Relaxed structures: WVN2

Superlattices of WVN2 and WCrN2 were built with (100) interfaces. Each has n planes of V and then n of Cr, and n was varied. Indices refer to the conventional cell of the ordered crystal (Pmma). On the hexagonal axes of the simpler crystal in which V and W aren't told apart, (100) is of the type {0001}. Each stands free: its atoms and lattice relaxed, so the two kinds of layer share one in-plane lattice. The two pure crystals are given unstrained, in the same structure.

WVN2 (Pmma), relaxed in PBE (VASP):
{"group": "Pmma", "cell": {"a": 5.574, "b": 2.815, "c": 4.855}, "sites": [["N", "2e", 0.25, 0, 0.3385], ["N", "2f", 0.25, 0.5, 0.8263], ["V", "2d", 0, 0.5, 0.5], ["W", "2a", 0, 0, 0]]}

WCrN2 (Pmma), unstable to distortion according to a learned potential, relaxed in PBE (VASP) (doubtful):
{"group": "Pmma", "cell": {"a": 5.521, "b": 2.797, "c": 4.804}, "sites": [["Cr", "2d", 0, 0.5, 0.5], ["N", "2e", 0.25, 0, 0.3396], ["N", "2f", 0.25, 0.5, 0.8255], ["W", "2a", 0, 0, 0]]}
